Monoclinic Ta2Nb3W from first principles

Ta2Nb3W was derived from Ta5W (C2/m) by replacing 60% of the Ta by Nb in an ordered pattern.

Structure relaxed by r2SCAN in our DFT code. Relaxed separately: the hybrid HSE06 (our DFT code) and PBEsol (our DFT code).

Computing times, on virtual CPUs of a shared AMD EPYC server
Method | k-points | One run
r2SCAN (our DFT code) | 12×12×6 | 2.8 min on 1 CPU
PBEsol (our DFT code) | 12×12×6 | 2.3 min on 1 CPU
revTPSS (VASP) | 12×12×6 | not given
HSE12s (our DFT code) | 10×10×5 | 88 s on 6 CPUs
HSE06 (our DFT code) | 10×10×5 | 86 s on 6 CPUs
One run is the wall time to compute the 6-atom cell from scratch, at fixed geometry with those k-points, plus any analysis of its bands, orbitals and charges, which differs between methods.

HSE06 tends to make a metal's bands too wide and its moments too large, so a GGA is often nearer to measurement. The density of states is a broadened average over interpolated bands, and can be 20% or more from the value at the Fermi level itself.

The crystal is monoclinic (Cm). Its primitive cell in POSCAR format:
Ta2Nb3W
1.0
5.1846 -1.6297 0.0057
5.1846 1.6297 0.0057
-2.0477 0 6.2525
Ta Nb W
2 3 1
Direct
0.0006 0.0006 0.9991
0.6619 0.6619 0.3372
0.3357 0.3357 0.1721
0.666 0.666 0.8279
0.337 0.337 0.6641
0.9987 0.9987 0.4996

Property | Method and value
Formation energy (eV/atom) | r2SCAN gives −0.011, HSE06 gives −0.010, PBEsol gives −0.018
Volume per atom (Å³) | r2SCAN gives 17.62, HSE06 gives 17.56, PBEsol gives 17.19
Bulk modulus (GPa) | HSE06 gives 206, PBEsol gives 208
Density of states within 0.4 eV of E_F (states/eV per atom) | r2SCAN gives 1.14, HSE06 gives 0.98, PBEsol gives 1.16
Shear modulus (GPa) | PBEsol gives 53
Debye temperature from elasticity (K) | PBEsol gives 260

It has no band gap in r2SCAN, and the states at the Fermi level are mainly Nb d and Ta d. It has none in HSE12s or HSE06 either. The machine-learned potential PET-MAD-S 1.6 disagrees on the bulk modulus, giving 127 GPa.

At 0 K, r2SCAN finds no imaginary vibration at the zone centre. Its r2SCAN energy of mixing from Ta5W and Nb5W in the C2/m structure is +10 meV/atom.